Relaxed structures: BeZnSe2

Shear strain was applied to BeZnSe2 between [1-100] and [0001]. The strain is the decrease of the right angle between them, in hundredths of a radian. Only the atoms relaxed in the strained cells.

BeZnSe2 (P3m1), +1.5% shear strain between [1-100] and [0001], relaxed in PBEsol (VASP):
{"group": "Cm", "cell": {"a": 6.578, "b": 3.798, "c": 6.29, "beta": 90.86}, "sites": [["Be", "2a", 0.3328, 0, 0.0025], ["Se", "2a", 0.3333, 0, 0.3559], ["Se", "2a", 0.4988, 0.5, 0.8939], ["Zn", "2a", 0.0017, 0, 0.5083]]}

BeZnSe2 (P3m1), +3% shear strain between [1-100] and [0001], relaxed in PBEsol (VASP):
{"group": "Cm", "cell": {"a": 6.579, "b": 3.798, "c": 6.291, "beta": 91.72}, "sites": [["Be", "2a", 0.3323, 0, 0.0025], ["Se", "2a", 0.3334, 0, 0.3559], ["Se", "2a", 0.4974, 0.5, 0.8939], ["Zn", "2a", 0.0035, 0, 0.5084]]}

BeZnSe2 (P3m1), +4.5% shear strain between [1-100] and [0001], relaxed in PBEsol (VASP):
{"group": "Cm", "cell": {"a": 6.58, "b": 3.798, "c": 6.292, "beta": 92.58}, "sites": [["Be", "2a", 0.3317, 0, 0.0025], ["Se", "2a", 0.3336, 0, 0.3559], ["Se", "2a", 0.496, 0.5, 0.8938], ["Zn", "2a", 0.0053, 0, 0.5085]]}
